Relaxed structures: Al4PAs3

One point defect at a time was put into Al4PAs3: P vacancy; Al-on-P antisite; As vacancy (site 3 of 3). The perfect cell has 32 atoms. Its lattice was held, and the atoms relaxed.

Al4PAs3 (Pm), relaxed in HSE06 (VASP):
{"group": "Pm", "cell": {"a": 6.518, "b": 3.971, "c": 6.874, "beta": 90.01}, "sites": [["Al", "1a", 0.5106, 0, 0.3332], ["Al", "1a", 0.9967, 0, 0.6597], ["Al", "1b", 0.4981, 0.5, 0.8335], ["Al", "1b", 0.9971, 0.5, 0.1735], ["As", "1a", 0.374, 0, 0.6641], ["As", "1b", 0.3758, 0.5, 0.1694], ["As", "1b", 0.8749, 0.5, 0.8341], ["P", "1a", 0.8768, 0, 0.3324]]}

A neutral P vacancy in Al4PAs3 (Pm), 32-atom cell, spin-polarized, relaxed in HSE06 (VASP):
31
Lattice="6.5187 0 -6.8743 -6.5177 0 -6.8734 -6.5182 7.9415 0.0005" pbc="T T T"
As -4.151 5.975 -12.577
Al -3.202 4.005 -11.464
Al -0.175 0 -9.505
As 2.327 0 -9.251
As -3.987 0 -9.226
Al -6.559 3.933 -9.179
As -4.092 3.963 -9.18
Al -0.041 4.009 -9.18
As -0.809 1.951 -8.066
Al 3.218 1.962 -8.051
As -7.328 5.99 -8.066
Al -3.3 5.979 -8.05
Al -3.275 1.99 -7.998
Al -9.794 5.952 -7.998
As -0.827 6.005 -7.947
Al 0.051 1.913 -5.709
As 2.559 1.935 -5.691
As -4.152 1.966 -5.703
Al -6.467 6.029 -5.709
As -3.959 6.007 -5.691
Al -6.656 2.026 -5.533
Al -0.138 5.915 -5.533
Al -3.194 0 -4.599
P -0.798 0 -4.577
Al 3.677 0 -4.562
P -0.81 3.843 -4.572
Al -3.203 3.936 -4.591
P -7.328 4.098 -4.572
Al 0.036 0 -2.335
As -4.093 3.978 -2.306
As -0.827 1.936 -1.073

A neutral P vacancy in Al4PAs3 (Pm), 32-atom cell, spin-polarized, relaxed in PBEsol (VASP):
31
Lattice="6.5205 0 -6.8787 -6.5205 0 -6.8787 -6.5205 7.9444 0" pbc="T T T"
As -4.181 5.985 -12.582
Al -3.21 4.012 -11.478
Al -0.199 0 -9.542
As -3.965 0 -9.264
As 2.307 0 -9.26
Al -6.569 3.933 -9.183
As -4.098 3.962 -9.188
Al -0.048 4.012 -9.183
As -0.811 1.946 -8.069
Al 3.212 1.961 -8.059
As -7.332 5.998 -8.069
Al -3.309 5.984 -8.059
Al -3.285 1.984 -7.999
Al -9.805 5.961 -7.999
As -0.828 6.017 -7.948
Al 0.068 1.909 -5.713
As 2.582 1.919 -5.685
As -4.181 1.959 -5.703
Al -6.452 6.035 -5.713
As -3.939 6.026 -5.685
Al -6.696 2 -5.517
Al -0.175 5.945 -5.517
Al -3.193 0 -4.6
P -0.798 0 -4.581
Al 3.794 0 -4.573
P -0.813 3.842 -4.577
Al -3.21 3.933 -4.599
P -7.333 4.102 -4.577
Al 0.054 0 -2.347
As -4.098 3.983 -2.309
As -0.828 1.927 -1.069

A neutral P vacancy in Al4PAs3 (Pm), 32-atom cell, spin-polarized, relaxed in r2SCAN (VASP):
31
Lattice="6.5242 0 -6.8722 -6.5234 0 -6.8715 -6.5238 7.9359 0.0004" pbc="T T T"
As -4.15 5.97 -12.575
Al -3.205 4.002 -11.46
Al -0.173 0 -9.51
As -3.998 0 -9.219
As 2.332 0 -9.245
Al -6.563 3.93 -9.176
As -4.097 3.961 -9.177
Al -0.039 4.006 -9.176
As -0.81 1.95 -8.064
As -7.334 5.986 -8.063
Al -3.275 1.989 -7.998
Al 3.223 1.962 -8.047
Al -9.799 5.947 -7.997
Al -3.301 5.974 -8.046
As -0.829 5.999 -7.944
Al 0.048 1.913 -5.707
As 2.554 1.936 -5.69
As -4.15 1.966 -5.703
Al -6.476 6.022 -5.707
As -3.969 6 -5.69
Al -6.652 2.026 -5.534
Al -0.129 5.91 -5.535
Al -3.196 0 -4.596
P -0.799 0 -4.575
Al 3.665 0 -4.559
P -0.812 3.842 -4.57
Al -3.205 3.934 -4.588
P -7.335 4.093 -4.57
Al 0.033 0 -2.333
As -4.097 3.975 -2.306
As -0.829 1.937 -1.072

A neutral Al-on-P antisite in Al4PAs3 (Pm), 32-atom cell, spin-polarized, relaxed in HSE06 (VASP):
32
Lattice="6.5187 0 -6.8743 -6.5177 0 -6.8734 -6.5182 7.9415 0.0005" pbc="T T T"
As -4.05 5.932 -12.606
Al -0.753 0 -11.522
Al -3.173 3.975 -11.464
As -4.103 0 -9.153
As 2.49 0 -9.181
Al -6.523 3.971 -9.23
As -4.072 3.975 -9.199
Al -0.005 3.97 -9.231
Al 0.059 0 -9.027
Al -3.266 1.998 -8.031
As -0.818 2.012 -7.998
Al 3.274 2.001 -8.027
Al -9.785 5.944 -8.031
As -7.336 5.93 -7.997
Al -3.245 5.941 -8.026
As -0.801 5.924 -8.019
As -4.051 2.009 -5.732
Al -0.044 1.957 -5.667
As 2.421 2.018 -5.739
Al -6.518 2.151 -5.686
Al 0 5.79 -5.687
As -4.097 5.924 -5.739
Al -6.562 5.984 -5.667
Al -3.212 0 -4.616
P -0.818 0 -4.569
Al 3.118 0 -4.598
P -0.808 3.885 -4.575
Al -3.174 3.967 -4.59
P -7.326 4.056 -4.574
Al -0.047 0 -2.306
As -4.073 3.967 -2.325
As -0.802 2.017 -1.145

A neutral Al-on-P antisite in Al4PAs3 (Pm), 32-atom cell, spin-polarized, relaxed in PBEsol (VASP):
32
Lattice="6.5205 0 -6.8787 -6.5205 0 -6.8787 -6.5205 7.9444 0" pbc="T T T"
As -4.039 5.937 -12.612
Al -0.784 0 -11.509
Al -3.178 3.963 -11.47
As -4.114 0 -9.173
As 2.504 0 -9.172
Al -6.528 3.986 -9.234
As -4.076 3.976 -9.203
Al -0.007 3.958 -9.234
Al 0.065 0 -9.077
Al -3.268 1.99 -8.045
As -0.818 2.001 -8.002
Al 3.271 2.005 -8.018
As -7.338 5.944 -8.002
Al -3.249 5.939 -8.018
As -0.803 5.924 -8.026
Al -9.789 5.955 -8.045
As -4.039 2.008 -5.733
Al -0.058 1.968 -5.667
As 2.401 2.019 -5.739
Al -6.497 2.14 -5.709
Al 0.023 5.804 -5.709
As -4.12 5.926 -5.739
Al -6.578 5.977 -5.667
Al -3.207 0 -4.603
P -0.82 0 -4.572
Al 3.156 0 -4.613
P -0.811 3.916 -4.575
P -7.332 4.028 -4.575
Al -3.178 3.981 -4.591
Al -0.052 0 -2.313
As -4.076 3.968 -2.324
As -0.803 2.02 -1.147

A neutral Al-on-P antisite in Al4PAs3 (Pm), 32-atom cell, spin-polarized, relaxed in r2SCAN (VASP):
32
Lattice="6.5242 0 -6.8722 -6.5234 0 -6.8715 -6.5238 7.9359 0.0004" pbc="T T T"
As -4.054 5.929 -12.602
Al -0.754 0 -11.52
Al -3.177 3.971 -11.46
As -4.107 0 -9.151
As 2.488 0 -9.177
Al -6.529 3.97 -9.226
As -4.077 3.971 -9.196
Al -0.005 3.966 -9.227
Al 0.054 0 -9.037
Al -3.268 1.996 -8.028
As -0.819 2.008 -7.995
Al 3.275 1.999 -8.023
Al -9.791 5.94 -8.028
As -7.343 5.928 -7.994
Al -3.249 5.937 -8.023
As -0.805 5.921 -8.018
As -4.054 2.007 -5.73
Al -0.042 1.956 -5.665
As 2.422 2.015 -5.736
Al -6.521 2.15 -5.688
Al 0.003 5.786 -5.688
As -4.102 5.921 -5.735
Al -6.566 5.98 -5.665
Al -3.212 0 -4.611
P -0.819 0 -4.567
Al 3.133 0 -4.594
P -0.81 3.884 -4.573
Al -3.178 3.965 -4.589
P -7.334 4.052 -4.573
Al -0.044 0 -2.306
As -4.078 3.965 -2.324
As -0.806 2.015 -1.146

A neutral As vacancy (site 3 of 3) in Al4PAs3 (Pm), 32-atom cell, spin-polarized, relaxed in HSE06 (VASP):
31
Lattice="6.5187 0 -6.8743 -6.5177 0 -6.8734 -6.5182 7.9415 0.0005" pbc="T T T"
As -4.022 5.956 -12.57
P -7.354 7.914 -11.53
Al -3.206 3.964 -11.404
Al -6.614 4.266 -9.27
Al -6.614 7.646 -9.27
Al 0.056 3.94 -9.188
As -4.138 3.99 -9.146
As -10.478 7.872 -9.129
As -4.138 7.922 -9.146
As -0.792 1.848 -8.062
Al -3.264 1.988 -8.008
Al 3.254 1.983 -8.009
Al -3.262 5.956 -8.008
As -0.802 5.956 -8.047
Al -9.42 5.956 -7.891
As -4.22 5.956 -5.755
Al -6.554 1.997 -5.705
As -4.08 1.979 -5.693
Al -0.036 1.974 -5.705
As 2.438 1.992 -5.693
Al -6.755 5.956 -5.722
Al 0.001 5.956 -5.739
P -0.836 3.999 -4.657
Al -3.236 4.004 -4.604
Al -3.236 7.909 -4.604
Al -3.207 0.007 -4.531
P -0.814 0.024 -4.55
P -7.332 3.947 -4.549
Al 0.055 0.031 -2.314
As -3.96 4.04 -2.255
As -0.792 2.122 -1.188

A neutral As vacancy (site 3 of 3) in Al4PAs3 (Pm), 32-atom cell, spin-polarized, relaxed in PBEsol (VASP):
31
Lattice="6.5205 0 -6.8787 -6.5205 0 -6.8787 -6.5205 7.9444 0" pbc="T T T"
As -3.997 5.958 -12.606
P -7.362 7.91 -11.544
Al -3.206 3.971 -11.406
Al -6.66 4.246 -9.267
Al -6.66 7.671 -9.267
As -4.173 3.998 -9.153
Al 0.08 3.957 -9.197
As -4.173 7.919 -9.153
As -10.451 7.853 -9.124
As -0.798 1.873 -8.067
As -0.809 5.958 -8.051
Al -3.279 1.997 -8.017
Al 3.242 1.976 -8.017
Al -3.275 5.958 -8.006
Al -9.285 5.958 -7.894
Al -6.8 5.958 -5.771
As -4.252 5.958 -5.759
Al -6.56 1.997 -5.701
As -4.084 1.976 -5.693
Al -0.04 1.976 -5.701
As 2.436 1.996 -5.693
Al 0.022 5.958 -5.746
P -0.841 4.007 -4.665
Al -3.244 4.011 -4.61
Al -3.244 7.906 -4.61
Al -3.206 0.001 -4.527
P -0.81 0.02 -4.55
P -7.331 3.953 -4.55
Al 0.08 0.015 -2.318
As -3.93 4.064 -2.246
As -0.798 2.1 -1.188

A neutral As vacancy (site 3 of 3) in Al4PAs3 (Pm), 32-atom cell, spin-polarized, relaxed in r2SCAN (VASP):
31
Lattice="6.5242 0 -6.8722 -6.5234 0 -6.8715 -6.5238 7.9359 0.0004" pbc="T T T"
As -4.031 5.952 -12.566
P -7.359 7.908 -11.521
Al -3.208 3.961 -11.403
Al -6.613 4.268 -9.26
Al -6.613 7.636 -9.26
Al 0.05 3.935 -9.187
As -4.137 3.986 -9.145
As -10.498 7.873 -9.131
As -4.137 7.918 -9.145
As -0.793 1.847 -8.058
Al -3.264 1.986 -8.006
Al 3.26 1.982 -8.006
Al -3.262 5.952 -8.007
As -0.803 5.952 -8.045
Al -9.458 5.952 -7.898
As -4.214 5.952 -5.752
Al -6.558 1.994 -5.701
As -4.084 1.977 -5.693
Al -0.034 1.974 -5.702
As 2.439 1.991 -5.693
Al -6.744 5.952 -5.718
Al -0.001 5.952 -5.736
P -0.816 0.023 -4.551
P -7.34 3.945 -4.551
Al -3.235 3.998 -4.602
P -0.836 3.995 -4.65
Al -3.235 7.906 -4.602
Al -3.209 0.007 -4.532
Al 0.05 0.033 -2.315
As -3.974 4.031 -2.26
As -0.794 2.121 -1.186
